Relaxed structures: Y2GaSnGe

In Y2GaSnGe, one Ga atom in 6 was replaced by Li, Al or Cd. All runs used one cell of 30 atoms, in which the atoms and the lattice relaxed.

Y2GaSnGe (P21/m), relaxed in r2SCAN:
{"group": "P2_1/m", "cell": {"a": 4.239, "b": 8.659, "c": 6.329, "beta": 90.18}, "sites": [["Ga", "2e", 0.2478, 0.25, 0.4488], ["Ge", "2e", 0.2518, 0.25, 0.0567], ["Sn", "2e", 0.2499, 0.75, 0.2705], ["Y", "4f", 0.2502, 0.5326, 0.7534]]}

Y2GaSnGe (P21/m), relaxed in PBEsol:
{"group": "P2_1/m", "cell": {"a": 4.199, "b": 8.573, "c": 6.255, "beta": 90.21}, "sites": [["Ga", "2e", 0.2478, 0.25, 0.4501], ["Ge", "2e", 0.2514, 0.25, 0.055], ["Sn", "2e", 0.2499, 0.75, 0.2672], ["Y", "4f", 0.2502, 0.5332, 0.7538]]}

Y2GaSnGe (P21/m), relaxed in HSE06:
{"group": "P2_1/m", "cell": {"a": 4.237, "b": 8.668, "c": 6.321, "beta": 90.21}, "sites": [["Ga", "2e", 0.2478, 0.25, 0.4515], ["Ge", "2e", 0.2516, 0.25, 0.0574], ["Sn", "2e", 0.2498, 0.75, 0.2668], ["Y", "4f", 0.2502, 0.5328, 0.7542]]}

Li substituting for Ga in Y2GaSnGe (P21/m), 1 in 6, relaxed in r2SCAN:
30
Lattice="4.2537 0 6.3223 0 8.6448 0 -8.5069 0 6.3219" pbc="T T T"
Ge -0.022 0 0.382
Sn 0.03 4.322 1.713
Ga 0.018 0 2.854
Li 2.094 4.322 3.433
Ga -2.125 4.322 3.479
Sn -2.13 0 4.594
Sn 2.121 0 4.6
Y -4.249 2.432 4.754
Y -0.081 2.444 4.834
Y -4.249 6.213 4.754
Y -0.081 6.201 4.834
Ge 2.133 4.322 5.819
Ge -6.336 4.322 5.951
Ge -2.191 4.322 5.98
Ge -4.228 0 6.713
Ge -0.026 0 6.693
Y -6.366 1.843 7.786
Y -6.366 6.802 7.786
Y -2.13 1.89 7.898
Y 2.121 1.889 7.872
Y -2.13 6.755 7.898
Y 2.121 6.756 7.872
Sn 0.023 4.322 7.974
Sn -4.302 4.322 8.157
Ga -4.257 0 9.192
Ga 0.008 0 9.161
Ga -2.09 4.322 9.788
Sn -2.115 0 10.951
Y -4.179 2.449 11.132
Y -4.179 6.196 11.132

Li substituting for Ga in Y2GaSnGe (P21/m), 1 in 6, relaxed in PBEsol:
30
Lattice="4.2076 0 6.2356 0 8.5779 0 -8.4151 0 6.2355" pbc="T T T"
Ge -0.017 0 0.357
Sn 0.023 4.289 1.649
Ga 0.012 0 2.82
Ga -2.101 4.289 3.43
Li 2.067 4.289 3.381
Sn -2.109 0 4.56
Sn 2.097 0 4.56
Y -4.204 2.42 4.695
Y -4.204 6.158 4.695
Y -0.077 2.429 4.765
Y -0.077 6.149 4.765
Ge 2.117 4.289 5.764
Ge -6.27 4.289 5.884
Ge -2.165 4.289 5.918
Ge -4.183 0 6.6
Ge -0.022 0 6.587
Y -6.3 1.825 7.688
Y -6.3 6.753 7.688
Y -2.106 1.868 7.789
Y 2.1 1.866 7.764
Sn 0.023 4.289 7.843
Y -2.106 6.71 7.789
Y 2.1 6.712 7.764
Sn -4.258 4.289 8.009
Ga 0.008 0 9.045
Ga -4.208 0 9.068
Ga -2.071 4.289 9.648
Sn -2.09 0 10.827
Y -4.137 2.432 10.975
Y -4.137 6.145 10.975

Li substituting for Ga in Y2GaSnGe (P21/m), 1 in 6, relaxed in HSE06:
30
Lattice="4.2493 0 6.3164 0 8.6544 0 -8.4969 0 6.3152" pbc="T T T"
Ge -0.015 0 0.39
Sn 0.032 4.327 1.679
Ga 0.023 0 2.872
Li 2.093 4.327 3.412
Ga -2.123 4.327 3.462
Sn -2.126 0 4.614
Sn 2.118 0 4.636
Y -4.246 2.434 4.755
Y -0.084 2.451 4.837
Y -4.246 6.221 4.755
Y -0.084 6.204 4.837
Ge 2.132 4.327 5.798
Ge -6.329 4.327 5.934
Ge -2.188 4.327 5.972
Ge -4.226 0 6.716
Ge -0.026 0 6.691
Y -6.358 1.845 7.772
Y -6.358 6.81 7.772
Y -2.128 1.889 7.886
Y 2.12 1.889 7.859
Sn 0.025 4.327 7.944
Y -2.128 6.766 7.886
Y 2.12 6.765 7.859
Sn -4.301 4.327 8.114
Ga -4.259 0 9.204
Ga 0.01 0 9.167
Ga -2.089 4.327 9.758
Sn -2.113 0 10.963
Y -4.169 2.455 11.125
Y -4.169 6.2 11.125

Al substituting for Ga in Y2GaSnGe (P21/m), 1 in 6, relaxed in r2SCAN:
30
Lattice="4.2519 0 6.3387 0 8.6668 0 -8.4796 0 6.3217" pbc="T T T"
Ge -0.02 0 0.361
Sn 0.006 4.333 1.723
Ga 0.006 0 2.841
Ga -2.126 4.333 3.486
Al 2.117 4.333 3.493
Sn -2.12 0 4.615
Sn 2.126 0 4.61
Y -4.237 2.448 4.766
Y -0.01 2.442 4.78
Y -4.237 6.219 4.766
Y -0.01 6.225 4.78
Ge -6.345 4.333 5.965
Ge -2.122 4.333 5.969
Ge 2.139 4.333 5.961
Ge -4.233 0 6.692
Ge 0.004 0 6.693
Y -6.354 1.872 7.872
Y -2.106 1.887 7.892
Y 2.127 1.888 7.898
Y -6.354 6.795 7.872
Y -2.106 6.78 7.892
Y 2.127 6.779 7.898
Sn 0.011 4.333 8.039
Sn -4.236 4.333 8.057
Ga -4.215 0 9.174
Ga 0.019 0 9.176
Ga -2.112 4.333 9.818
Sn -2.103 0 10.958
Y -4.216 2.443 11.105
Y -4.216 6.224 11.105

Al substituting for Ga in Y2GaSnGe (P21/m), 1 in 6, relaxed in PBEsol:
30
Lattice="4.2143 0 6.2644 0 8.581 0 -8.3991 0 6.244" pbc="T T T"
Ge -0.018 0 0.345
Sn 0.003 4.29 1.674
Ga 0.007 0 2.815
Ga -2.104 4.29 3.437
Al 2.098 4.29 3.441
Sn -2.099 0 4.581
Sn 2.107 0 4.578
Y -4.196 2.429 4.711
Y -0.01 2.422 4.728
Y -4.196 6.152 4.711
Y -0.01 6.159 4.728
Ge -6.286 4.29 5.903
Ge -2.1 4.29 5.91
Ge 2.118 4.29 5.902
Ge -4.19 0 6.6
Ge 0.007 0 6.604
Y -6.293 1.847 7.771
Y -2.084 1.862 7.796
Y 2.11 1.863 7.802
Y -6.293 6.734 7.771
Y -2.084 6.719 7.796
Y 2.11 6.718 7.802
Sn -4.191 4.29 7.933
Sn 0.014 4.29 7.925
Ga -4.174 0 9.071
Ga 0.022 0 9.075
Ga -2.091 4.29 9.693
Sn -2.08 0 10.847
Y -4.174 2.423 10.976
Y -4.174 6.157 10.976

Al substituting for Ga in Y2GaSnGe (P21/m), 1 in 6, relaxed in HSE06:
30
Lattice="4.2502 0 6.3306 0 8.6757 0 -8.4724 0 6.3111" pbc="T T T"
Ge -0.018 0 0.364
Sn 0.007 4.338 1.693
Ga 0.007 0 2.854
Ga -2.123 4.338 3.464
Al 2.115 4.338 3.471
Sn -2.117 0 4.633
Sn 2.125 0 4.63
Y -0.008 2.447 4.778
Y -4.233 2.452 4.763
Y -4.233 6.223 4.763
Y -0.008 6.229 4.778
Ge 2.139 4.338 5.945
Ge -6.34 4.338 5.952
Ge -2.12 4.338 5.956
Ge -4.228 0 6.686
Ge 0.005 0 6.687
Y -6.348 1.872 7.856
Y -2.103 1.886 7.876
Y 2.128 1.888 7.882
Y -6.348 6.804 7.856
Y -2.103 6.789 7.876
Y 2.128 6.788 7.882
Sn -4.231 4.338 8.019
Sn 0.014 4.338 8.005
Ga -4.211 0 9.177
Ga 0.021 0 9.18
Ga -2.109 4.338 9.788
Sn -2.101 0 10.967
Y -4.213 2.448 11.093
Y -4.213 6.227 11.093

Cd substituting for Ga in Y2GaSnGe (P21/m), 1 in 6, relaxed in r2SCAN:
30
Lattice="4.2546 0 6.3775 0 8.6711 0 -8.4975 0 6.3697" pbc="T T T"
Ge -0.033 0 0.394
Sn -0.026 4.336 1.649
Ga 0.009 0 2.875
Ga -2.109 4.336 3.506
Cd 2.132 4.336 3.462
Sn 2.124 0 4.628
Sn -2.128 0 4.654
Y -4.243 2.451 4.798
Y -4.243 6.22 4.798
Y -0.038 2.423 4.854
Y -0.038 6.249 4.854
Ge -6.359 4.336 5.972
Ge -2.11 4.336 5.997
Ge 2.097 4.336 6.051
Ge -4.221 0 6.757
Ge -0.002 0 6.772
Y -6.363 1.85 7.861
Y -6.363 6.821 7.861
Y -2.115 1.888 7.951
Y 2.117 1.883 7.965
Sn -4.215 4.336 8.029
Y -2.115 6.783 7.951
Y 2.117 6.788 7.965
Sn 0.004 4.336 8.123
Ga -4.234 0 9.25
Ga 0.007 0 9.258
Ga -2.15 4.336 9.872
Sn -2.107 0 11.046
Y -4.206 2.423 11.219
Y -4.206 6.248 11.219

Cd substituting for Ga in Y2GaSnGe (P21/m), 1 in 6, relaxed in PBEsol:
30
Lattice="4.2045 0 6.2998 0 8.5951 0 -8.4048 0 6.2969" pbc="T T T"
Ge -0.03 0 0.377
Sn -0.024 4.298 1.592
Ga 0.011 0 2.847
Cd 2.109 4.298 3.411
Ga -2.078 4.298 3.458
Sn -2.104 0 4.621
Sn 2.1 0 4.608
Y -4.195 2.435 4.747
Y -4.195 6.16 4.747
Y -0.035 2.405 4.801
Y -0.035 6.191 4.801
Ge -6.291 4.298 5.911
Ge -2.081 4.298 5.937
Ge 2.057 4.298 5.985
Ge -4.175 0 6.663
Ge -0.005 0 6.678
Y -6.293 1.832 7.77
Y -6.293 6.763 7.77
Y -2.096 1.866 7.856
Y 2.092 1.861 7.868
Sn -4.174 4.298 7.899
Y -2.096 6.729 7.856
Y 2.092 6.734 7.868
Sn -0.004 4.298 8.008
Ga -4.194 0 9.148
Ga 0.002 0 9.154
Ga -2.138 4.298 9.748
Sn -2.087 0 10.94
Y -4.167 2.406 11.092
Y -4.167 6.189 11.092

Cd substituting for Ga in Y2GaSnGe (P21/m), 1 in 6, relaxed in HSE06:
30
Lattice="4.2451 0 6.3764 0 8.6871 0 -8.4831 0 6.3717" pbc="T T T"
Ge -0.032 0 0.404
Sn -0.022 4.344 1.614
Ga 0.009 0 2.895
Cd 2.127 4.344 3.442
Ga -2.099 4.344 3.487
Sn -2.123 0 4.685
Sn 2.118 0 4.664
Y -4.235 2.456 4.804
Y -4.235 6.231 4.804
Y -0.04 2.427 4.867
Y -0.04 6.26 4.867
Ge -6.349 4.344 5.962
Ge -2.11 4.344 5.989
Ge 2.088 4.344 6.034
Ge -4.21 0 6.768
Ge -0.004 0 6.782
Y -6.351 1.85 7.849
Y -6.351 6.837 7.849
Y -2.114 1.891 7.945
Y -2.114 6.796 7.945
Y 2.111 1.885 7.96
Sn -4.214 4.344 7.999
Y 2.111 6.802 7.96
Sn 0.001 4.344 8.091
Ga -4.232 0 9.272
Ga 0.004 0 9.279
Ga -2.151 4.344 9.852
Sn -2.107 0 11.079
Y -4.199 2.427 11.227
Y -4.199 6.26 11.227
